Relaxed structures: Au5CuSn6

One point defect at a time was put into Au5CuSn6: Sn vacancy (next to 4 Au and 2 Cu); Sn vacancy (next to 6 Au). The perfect cell has 36 atoms. Its lattice was held, and the atoms relaxed.

Au5CuSn6 (C2/m), relaxed in PBEsol:
{"group": "C2/m", "cell": {"a": 13.18, "b": 4.324, "c": 9.196, "beta": 91.96}, "sites": [["Au", "2c", 0, 0, 0.5], ["Au", "4i", 0.1638, 0.5, 0.8491], ["Au", "4i", 0.1724, 0, 0.3361], ["Cu", "2b", 0, 0.5, 0], ["Sn", "4i", 0.0295, 0.5, 0.2993], ["Sn", "4i", 0.1283, 0, 0.033], ["Sn", "4i", 0.1908, 0, 0.6462]]}

A neutral Sn vacancy (next to 4 Au and 2 Cu) in Au5CuSn6 (C2/m), 36-atom cell, relaxed in PBEsol:
35
Lattice="0.3571 0 -9.1889 6.5901 -6.4855 0.0307 -6.5901 -6.4855 -0.0307" pbc="T T T"
Sn 2.028 -8.66 -8.888
Sn 2.028 -4.311 -8.888
Au -1.853 -10.827 -7.823
Au -1.853 -2.144 -7.823
Au -1.84 -6.485 -7.732
Sn 0.723 -10.841 -6.522
Sn 0.723 -2.13 -6.522
Sn 0.66 -6.485 -6.402
Au 2.524 -8.628 -6.098
Au -4.047 -6.485 -6.072
Au 2.524 -4.343 -6.098
Sn -2.295 -8.652 -5.952
Sn -2.295 -4.319 -5.952
Sn 4.318 -6.485 -5.929
Au 0.179 -8.734 -4.615
Au -6.398 -6.485 -4.645
Au 0.179 -4.237 -4.615
Sn 2.647 -8.661 -3.24
Sn -4.005 -6.485 -3.153
Sn 2.647 -4.31 -3.24
Au -2.16 -8.622 -3.091
Au 4.433 -6.485 -3.101
Au -2.16 -4.349 -3.091
Sn -0.245 -6.485 -2.803
Sn -0.275 -10.827 -2.73
Sn -0.275 -2.144 -2.73
Au 2.243 -6.485 -1.359
Au 2.185 -10.855 -1.316
Au 2.185 -2.116 -1.316
Sn -1.773 -8.592 -0.283
Sn 5.004 -6.485 -0.321
Sn -1.773 -4.379 -0.283
Cu -0.054 -10.706 -0.042
Cu -0.013 -6.485 -0.014
Cu -0.054 -2.265 -0.042

A neutral Sn vacancy (next to 6 Au) in Au5CuSn6 (C2/m), 36-atom cell, relaxed in PBEsol:
35
Lattice="0.3571 0 -9.1889 6.5901 -6.4855 0.0307 -6.5901 -6.4855 -0.0307" pbc="T T T"
Cu 0.339 -6.485 -9.176
Sn -4.518 -6.485 -9.005
Sn 2.056 -8.623 -8.891
Sn 2.056 -4.348 -8.891
Au -1.826 -10.77 -7.762
Au -1.871 -6.485 -7.797
Au -1.826 -2.201 -7.762
Sn 0.66 -10.822 -6.416
Sn 0.618 -6.485 -6.444
Sn 0.66 -2.149 -6.416
Au -4.131 -6.485 -6.191
Au 2.478 -8.618 -6.11
Au 2.478 -4.353 -6.11
Sn -2.379 -8.625 -5.871
Sn 4.314 -6.485 -5.9
Sn -2.379 -4.346 -5.871
Au 0.154 -8.638 -4.6
Au -6.343 -6.485 -4.607
Au 0.154 -4.333 -4.6
Sn 2.645 -8.652 -3.265
Sn 2.645 -4.319 -3.265
Au -2.122 -8.729 -3.063
Au 4.47 -6.485 -3.058
Au -2.122 -4.241 -3.063
Sn -0.17 -10.861 -2.779
Sn -0.17 -2.11 -2.779
Sn -0.416 -6.485 -2.722
Au 2.151 -6.485 -1.458
Au 2.255 -10.793 -1.392
Au 2.255 -2.178 -1.392
Sn -1.695 -8.644 -0.314
Sn 4.857 -6.485 -0.253
Sn -1.695 -4.327 -0.314
Cu 0.011 -10.81 -0.014
Cu 0.011 -2.161 -0.014
